Ba4Sb2Sn2AsP (P-1)

This crystal was built from Ba2SbSnP (P21/m) by making a 2 + 2 superlattice of P and As (010) planes (on the ordered crystal's own axes).

VASP relaxed the cell in r2SCAN, with PBE PAW potentials (P, As, Sn_d, Sb, Ba_sv_GW), a 520 eV cutoff, Gaussian smearing of 0.02 eV. That geometry also served for the hybrid HSE06 (PySCF).

Computing times, on virtual CPUs of a shared Intel Xeon server
Method | k-points | One run
r2SCAN (VASP) | 3×2×2 | not given
r2SCAN0 (VASP) | 2×1×1 | not given
HSE06 (PySCF) | 2×1×1 | 33 min on 1 CPU
One run is the wall time to compute the 20-atom cell from scratch, at fixed geometry with those k-points, plus any analysis of its bands, orbitals and charges, which differs between methods.

The HSE06 k-mesh misses a band edge, which was reached by a step of 0.46 eV along the r2SCAN bands. Spin-orbit coupling is left out of the properties listed below, though the crystal holds Sb. The formation energy's elemental references include orthorhombic P.

The crystal is triclinic (P-1). Its primitive cell in extended XYZ format, in Å:
20
Lattice="-2.5808 7.3224 -0.0113 0.0174 -0.0088 9.3788 11.2838 0.024 0.0202" pbc="T T T"
As 7.073 6.136 3.506
As 1.648 1.202 5.881
P 7.098 6.074 8.218
P 1.622 1.264 1.169
Sn 7.662 3.557 3.505
Sn 7.661 3.588 8.216
Sn 1.06 3.749 1.171
Sn 1.059 3.78 5.882
Sb 2.236 5.076 3.518
Sb 2.227 5.097 8.221
Sb 6.493 2.24 1.167
Sb 6.485 2.262 5.87
Ba 3.804 1.609 3.494
Ba 3.813 1.603 8.24
Ba 4.907 5.735 1.148
Ba 4.917 5.729 5.894
Ba 10.672 1.751 3.53
Ba 10.616 1.675 8.256
Ba -1.896 5.662 1.131
Ba -1.952 5.586 5.857

Method | Band gap (eV) | Formation energy (eV/atom) | Volume per atom (Å³)
r2SCAN | 0.00 | −0.992 | 38.77
HSE06 | 0.13 | n/a | n/a

It has no band gap in r2SCAN. r2SCAN0 typically makes a semiconductor's gap 0.7 eV too wide. The hybrid r2SCAN0 in the program VASP disagrees on the band gap, giving 0.84 eV. The machine-learned potential SevenNet-0 has no result, as it relaxes the crystal to another structure.